Relaxed structures: In2PSb

Hydrostatic pressure was applied to In2PSb. The atoms and the lattice relaxed at each pressure.

In2PSb (R3m), at 8 GPa, relaxed in PBEsol (GPAW):
{"group": "R3m", "cell": {"a": 4.193, "c": 20.77}, "sites": [["In", "3a", 0, 0, 0.5074], ["In", "3a", 0, 0, 0.9917], ["P", "3a", 0, 0, 0.8735], ["Sb", "3a", 0, 0, 0.3775]]}
